Relaxed structures: NbSe2

The amount of Ta in NbSe2 was varied, by putting it in place of one Nb atom in cells of 36, 21 and 12 atoms. In each cell the atoms and the lattice relaxed.

NbSe2 (R3m), relaxed in optB86b-vdW (VASP):
{"group": "R3m", "cell": {"a": 3.447, "c": 19.056}, "sites": [["Nb", "3a", 0, 0, 0.9991], ["Se", "3a", 0, 0, 0.2443], ["Se", "3a", 0, 0, 0.421]]}

Ta substituting for Nb in NbSe2 (R3m), 8.33% Ta, relaxed in r2SCAN+D3(BJ) (our DFT code):
36
Lattice="5.1914 4.9843 -6.399 -5.1914 4.9843 -6.399 -5.1914 6.9709 6.3933" pbc="T T T"
Se -1.718 8.968 -8.067
Se -3.476 11.941 -8.091
Ta -5.191 5.024 -6.382
Nb -1.655 4.99 -6.384
Nb 1.655 4.99 -6.384
Nb 0 7.988 -6.386
Nb -3.465 8.073 -6.383
Nb -5.191 10.948 -6.384
Nb -1.807 10.949 -6.383
Nb -3.478 13.846 -6.383
Se -3.452 5.998 -4.755
Se 3.452 5.998 -4.755
Se -5.191 14.974 -4.757
Se 0 6.002 -4.692
Se -5.191 8.967 -4.693
Se -1.716 8.967 -4.708
Se 1.716 8.967 -4.708
Se -3.476 11.941 -4.68
Se -3.473 3.983 -1.668
Se 0 3.984 -1.68
Se -1.715 6.957 -1.692
Se -5.191 12.97 -1.693
Se -5.191 6.946 -1.619
Se -6.942 9.954 -1.629
Se -3.44 9.954 -1.629
Se 0 9.985 -1.62
Se -8.644 12.969 -1.627
Se -1.738 12.969 -1.627
Nb -1.727 3.089 0.016
Nb -3.384 5.964 0.016
Nb -5.191 8.945 0.016
Nb -1.713 8.862 0.016
Se -5.191 6.948 1.643
Se -6.943 9.96 1.648
Se -3.439 9.96 1.648
Se -1.716 6.957 1.719

Ta substituting for Nb in NbSe2 (R3m), 8.33% Ta, relaxed in rVV10 (our DFT code):
36
Lattice="5.2599 5.054 -6.4297 -5.2599 5.054 -6.4297 -5.2599 7.0745 6.4289" pbc="T T T"
Se -1.748 9.097 -8.124
Se -3.52 12.116 -8.142
Nb -1.691 5.05 -6.414
Nb 1.691 5.05 -6.414
Ta -5.26 5.084 -6.414
Nb 0 8.116 -6.414
Nb -3.517 8.173 -6.413
Nb -5.26 11.089 -6.412
Nb -1.817 11.116 -6.412
Nb -3.505 14.066 -6.409
Se -3.5 6.079 -4.752
Se 3.5 6.079 -4.752
Se -5.26 15.176 -4.751
Se 0 6.084 -4.702
Se -5.26 9.097 -4.687
Se -1.747 9.096 -4.709
Se 1.747 9.096 -4.709
Se -3.519 12.113 -4.685
Se -3.512 4.044 -1.695
Se 0 4.045 -1.715
Se -5.26 7.051 -1.658
Se -1.74 7.062 -1.713
Se -7.026 10.1 -1.663
Se -3.494 10.1 -1.663
Se -8.761 13.154 -1.657
Se -5.26 13.157 -1.706
Se -1.759 13.154 -1.657
Se 0 10.118 -1.649
Nb -1.743 3.119 0.017
Nb -3.443 6.062 0.018
Nb -1.755 9.012 0.021
Nb -5.26 9.072 0.019
Se -5.26 7.052 1.685
Se -1.74 7.059 1.745
Se -7.026 10.105 1.691
Se -3.494 10.105 1.691

Ta substituting for Nb in NbSe2 (R3m), 8.33% Ta, relaxed in HSE06+D3(BJ) (our DFT code):
36
Lattice="5.0908 4.8795 -6.1393 -5.0908 4.8795 -6.1393 -5.0908 6.8094 6.1223" pbc="T T T"
Se -1.689 8.771 -7.829
Se -3.407 11.668 -7.842
Ta -5.091 4.944 -6.126
Nb -1.627 4.916 -6.128
Nb 1.627 4.916 -6.128
Nb -3.394 7.932 -6.127
Nb 0 7.863 -6.128
Nb -5.091 10.682 -6.129
Nb -1.771 10.686 -6.127
Nb -3.412 13.506 -6.127
Se -3.381 5.888 -4.496
Se 3.381 5.888 -4.496
Se -5.091 14.645 -4.525
Se 0 5.894 -4.437
Se -5.091 8.776 -4.422
Se -1.686 8.772 -4.434
Se 1.686 8.772 -4.434
Se -3.406 11.671 -4.418
Se -3.402 3.891 -1.69
Se 0 3.897 -1.701
Se -1.684 6.789 -1.703
Se -8.475 12.696 -1.652
Se -5.091 12.7 -1.712
Se -1.707 12.696 -1.652
Se -5.091 6.77 -1.645
Se -6.803 9.734 -1.615
Se -3.378 9.734 -1.615
Se 0 9.752 -1.615
Nb -1.697 3.053 0.013
Nb -3.32 5.806 0.013
Nb -1.679 8.626 0.012
Nb -5.091 8.671 0.011
Se -6.804 9.752 1.612
Se -3.377 9.752 1.612
Se -5.091 6.776 1.659
Se -1.685 6.792 1.721

Ta substituting for Nb in NbSe2 (R3m), 14.3% Ta, relaxed in r2SCAN+D3(BJ) (our DFT code):
{"group": "R3", "cell": {"a": 9.146, "c": 19.208}, "sites": [["Nb", "9b", 0.0461, 0.8138, 0.6676], ["Nb", "9b", 0.1476, 0.4367, 0.0008], ["Se", "3a", 0, 0, 0.579], ["Se", "3a", 0, 0, 0.7557], ["Se", "9b", 0.0461, 0.8066, 0.4211], ["Se", "9b", 0.0461, 0.8067, 0.247], ["Se", "9b", 0.142, 0.4291, 0.7529], ["Se", "9b", 0.1422, 0.4293, 0.582], ["Ta", "3a", 0, 0, 0.0011]]}

Ta substituting for Nb in NbSe2 (R3m), 14.3% Ta, relaxed in rVV10 (our DFT code):
{"group": "R3", "cell": {"a": 9.273, "c": 19.324}, "sites": [["Nb", "9b", 0.0464, 0.2338, 0.6658], ["Nb", "9b", 0.1441, 0.7131, 0.9991], ["Se", "3a", 0, 0, 0.2442], ["Se", "3a", 0, 0, 0.421], ["Se", "9b", 0.0469, 0.2375, 0.9123], ["Se", "9b", 0.0469, 0.2374, 0.0863], ["Se", "9b", 0.142, 0.7141, 0.2446], ["Se", "9b", 0.142, 0.7141, 0.4207], ["Ta", "3a", 0, 0, 0.999]]}

Ta substituting for Nb in NbSe2 (R3m), 14.3% Ta, relaxed in HSE06+D3(BJ) (our DFT code):
{"group": "R3", "cell": {"a": 8.968, "c": 18.393}, "sites": [["Nb", "9b", 0.0396, 0.2259, 0.6659], ["Nb", "9b", 0.1523, 0.7133, 0.9991], ["Se", "3a", 0, 0, 0.2388], ["Se", "3a", 0, 0, 0.4266], ["Se", "9b", 0.0463, 0.2379, 0.088], ["Se", "9b", 0.0464, 0.2388, 0.9102], ["Se", "9b", 0.1377, 0.711, 0.2419], ["Se", "9b", 0.1381, 0.7111, 0.4238], ["Ta", "3a", 0, 0, 0.9982]]}

Ta substituting for Nb in NbSe2 (R3m), 25% Ta, relaxed in r2SCAN+D3(BJ) (our DFT code):
{"group": "R3m", "cell": {"a": 6.924, "c": 19.167}, "sites": [["Nb", "9b", 0.0144, 0.5072, 0.9991], ["Se", "3a", 0, 0, 0.2427], ["Se", "3a", 0, 0, 0.4226], ["Se", "9b", 0.0004, 0.5002, 0.4178], ["Se", "9b", 0.0006, 0.5003, 0.2474], ["Ta", "3a", 0, 0, 0.999]]}

Ta substituting for Nb in NbSe2 (R3m), 25% Ta, relaxed in rVV10 (our DFT code):
{"group": "R3m", "cell": {"a": 7.016, "c": 19.327}, "sites": [["Nb", "9b", 0.1725, 0.345, 0.3343], ["Se", "3a", 0, 0, 0.577], ["Se", "3a", 0, 0, 0.7578], ["Se", "9b", 0.1668, 0.3337, 0.9143], ["Se", "9b", 0.1669, 0.3338, 0.0872], ["Ta", "3a", 0, 0, 0.001]]}

Ta substituting for Nb in NbSe2 (R3m), 25% Ta, relaxed in optB86b-vdW (VASP):
{"group": "R3m", "cell": {"a": 6.899, "c": 19.109}, "sites": [["Nb", "9b", 0.1713, 0.3427, 0.3343], ["Se", "3a", 0, 0, 0.577], ["Se", "3a", 0, 0, 0.7578], ["Se", "9b", 0.1668, 0.3337, 0.9135], ["Se", "9b", 0.1669, 0.3338, 0.0879], ["Ta", "3a", 0, 0, 0.001]]}

Ta substituting for Nb in NbSe2 (R3m), 25% Ta, relaxed in HSE06+D3(BJ) (our DFT code):
{"group": "R3m", "cell": {"a": 6.806, "c": 18.295}, "sites": [["Nb", "9b", 0.0163, 0.5081, 0.999], ["Se", "3a", 0, 0, 0.2382], ["Se", "3a", 0, 0, 0.4272], ["Se", "9b", 0.002, 0.501, 0.4214], ["Se", "9b", 0.0021, 0.5011, 0.2439], ["Ta", "3a", 0, 0, 0.9989]]}
